Relaxed structures from a DFT study of Si (Fd-3m) with Sb on 1.56% of the Si sites (7.7×10²⁰ cm⁻³); periodic array of neutral dopants, at the undoped r2SCAN lattice

They can include metastable forms, forms that only their symmetry keeps from distorting, and reference structures, such as a clean host or a free molecule. Many lattices were held, and may come from another functional.

A doped cell (1 Sb and 63 Si atoms), relaxed in r2SCAN on the undoped crystal's lattice:
64
Lattice="10.8887 0 0 0 10.8887 0 0 0 10.8887" pbc="T T T"
Si 0.651 0.67 0.71
Si 6.158 0.697 0.71
Si 3.418 3.436 0.71
Si 8.848 3.408 0.682
Si 0.68 6.128 0.681
Si 6.129 6.126 0.681
Si 3.391 8.818 0.71
Si 8.85 8.847 0.681
Si 4.765 2.044 2.048
Si 7.488 4.767 2.041
Si 10.209 7.488 2.041
Si 2.044 10.211 2.048
Si 10.197 2.049 2.053
Si 2.038 4.779 2.052
Si 4.771 7.476 2.052
Si 7.5 10.205 2.052
Si 3.404 0.683 3.401
Si 8.849 0.683 3.401
Si 0.68 3.408 3.402
Si 6.129 3.408 3.4
Si 3.404 6.128 3.401
Si 8.849 6.127 3.401
Si 0.68 8.847 3.4
Si 6.129 8.847 3.402
Si 7.5 2.049 4.749
Si 4.771 4.779 4.75
Si 2.038 7.476 4.75
Si 10.197 10.205 4.75
Si 2.043 2.044 4.754
Si 10.209 4.767 4.761
Si 7.488 7.488 4.761
Si 4.765 10.211 4.754
Si 0.651 0.696 6.092
Si 6.158 0.67 6.092
Si 3.391 3.436 6.092
Si 8.85 3.408 6.121
Si 0.68 6.126 6.121
Si 6.129 6.129 6.12
Si 3.418 8.818 6.092
Si 8.848 8.847 6.121
Si 4.882 2.161 7.368
Si 1.927 10.094 7.368
Si 10.202 2.044 7.485
Si 2.044 4.774 7.485
Si 7.5 4.779 7.479
Si 4.765 7.481 7.484
Si 10.198 7.476 7.479
Si 7.495 10.211 7.485
Sb 3.404 0.683 8.846
Si 8.849 0.683 8.845
Si 0.651 3.436 8.832
Si 3.404 6.128 8.846
Si 8.849 6.127 8.845
Si 6.158 8.818 8.832
Si 6.158 3.436 8.859
Si 0.651 8.819 8.859
Si 7.496 2.044 10.206
Si 4.765 4.774 10.206
Si 10.197 4.779 10.212
Si 2.043 7.48 10.206
Si 7.5 7.476 10.212
Si 10.202 10.211 10.206
Si 1.927 2.161 10.323
Si 4.882 10.094 10.323
